Relaxed structures: GaAlP2

Films of GaAlP2 with (010) faces were cut to different thicknesses. Each has the bulk's composition, and bare surfaces. Indices refer to the conventional cell of the ordered crystal (Pmc21). On the hexagonal axes of the simpler crystal in which Al and Ga aren't told apart, (010) is of the type {10-10}. The in-plane lattice was held at the bulk's, and all atoms relaxed.

The (010) surface of GaAlP2 (Pmc21), 6.7 Å film, relaxed in PBEsol:
8
Lattice="6.3324 0 0 0 3.8496 0 0 0 17.4383" pbc="T T F"
P 0.769 0 6.268
Al 2.908 0 7.043
Ga 0.162 1.925 7.484
P 4.076 1.925 7.63
P 0.91 1.925 9.808
Ga 3.329 1.925 9.955
Al 6.074 0 10.396
P 3.936 0 11.17

The (010) surface of GaAlP2 (Pmc21), 13.3 Å film, relaxed in PBEsol:
16
Lattice="6.3324 0 0 0 3.8496 0 0 0 24.0987" pbc="T T F"
P 0.71 0 6.275
Al 2.85 0 7.018
Ga 0.131 1.925 7.511
P 4.037 1.925 7.605
P 0.831 1.925 9.797
Ga 3.197 1.925 9.857
Al 0.06 0 10.917
P 4.014 0 10.947
P 0.847 0 13.152
Al 3.227 0 13.182
Ga 0.031 1.925 14.242
P 3.997 1.925 14.302
P 0.871 1.925 16.494
Ga 3.297 1.925 16.587
Al 6.016 0 17.081
P 3.877 0 17.824

The (010) surface of GaAlP2 (Pmc21), 20.0 Å film, relaxed in PBEsol:
24
Lattice="6.3324 0 0 0 3.8496 0 0 0 30.7591" pbc="T T F"
P 0.694 0 6.276
Al 2.834 0 7.016
Ga 0.116 1.925 7.513
P 4.022 1.925 7.603
P 0.815 1.925 9.799
Ga 3.18 1.925 9.854
Al 0.049 0 10.923
P 4.001 0 10.942
P 0.822 0 13.161
Al 3.194 0 13.168
Ga 0.027 1.925 14.269
P 3.994 1.925 14.274
P 0.827 1.925 16.485
Ga 3.193 1.925 16.49
Al 0.028 0 17.591
P 3.988 0 17.598
P 0.834 0 19.817
Al 3.216 0 19.836
Ga 0.014 1.925 20.905
P 3.981 1.925 20.96
P 0.855 1.925 23.156
Ga 3.282 1.925 23.246
Al 6 0 23.743
P 3.86 0 24.483
